Relaxed structures: PbGeCSi

The amount of As in strained PbGeCSi was varied, by putting it in place of one Si atom (4-fold site) in cells of 32 and 16 atoms. In each cell the atoms and the lattice normal to the strained plane relaxed.

PbGeCSi (P3m1), under -2.4% of biaxial strain in the (0001) plane, relaxed in PBEsol (Quantum ESPRESSO):
{"group": "P3m1", "cell": {"a": 3.727, "c": 12.619}, "sites": [["C", "1a", 0, 0, 0.2697], ["C", "1c", "2/3", "1/3", 0.5132], ["Ge", "1b", "1/3", "2/3", 0.7337], ["Ge", "1c", "2/3", "1/3", 0.993], ["Pb", "1a", 0, 0, 0.4502], ["Pb", "1c", "2/3", "1/3", 0.2081], ["Si", "1b", "1/3", "2/3", 0.9231], ["Si", "1c", "2/3", "1/3", 0.6612]]}

As substituting for Si (4-fold site) in PbGeCSi (P3m1), under -2.4% of biaxial strain in the (0001) plane, 12.5% As, relaxed in PBEsol (Quantum ESPRESSO):
{"group": "P3m1", "cell": {"a": 7.453, "c": 12.714}, "sites": [["As", "1a", 0, 0, 0.9202], ["C", "1b", "1/3", "2/3", 0.2701], ["C", "1c", "2/3", "1/3", 0.513], ["C", "3d", 0.1666, 0.3332, 0.5132], ["C", "3d", 0.3335, 0.1668, 0.2712], ["Ge", "1a", 0, 0, 0.7241], ["Ge", "1c", "2/3", "1/3", 0.9944], ["Ge", "3d", 0.1724, 0.3447, 0.9957], ["Ge", "3d", 0.5006, 0.0012, 0.7324], ["Pb", "1b", "1/3", "2/3", 0.4505], ["Pb", "1c", "2/3", "1/3", 0.2096], ["Pb", "3d", 0.1664, 0.3328, 0.211], ["Pb", "3d", 0.3332, 0.1666, 0.4512], ["Si", "1c", "2/3", "1/3", 0.6602], ["Si", "3d", 0.1684, 0.3367, 0.6602], ["Si", "3d", 0.5018, 0.0035, 0.9203]]}

As substituting for Si (4-fold site) in PbGeCSi (P3m1), under -2.4% of biaxial strain in the (0001) plane, 25% As, relaxed in PBEsol (Quantum ESPRESSO):
16
Lattice="1.8634 -3.2274 0 1.8634 3.2274 0 0 0 26.0103" pbc="T T T"
Pb 1.863 1.076 2.65
C 1.863 -1.076 3.432
Pb 1.863 -1.076 5.712
C 1.863 1.076 6.518
Si 1.863 1.076 8.382
Ge 0 0 9.269
As 0 0 11.748
Ge 1.863 1.076 12.947
Pb 1.863 1.076 15.95
C 1.863 -1.076 16.754
Pb 1.863 -1.076 19.035
C 1.863 1.076 19.868
Si 1.863 1.076 21.72
Ge 0 0 22.663
Si 0 0 25.053
Ge 1.863 1.076 25.942
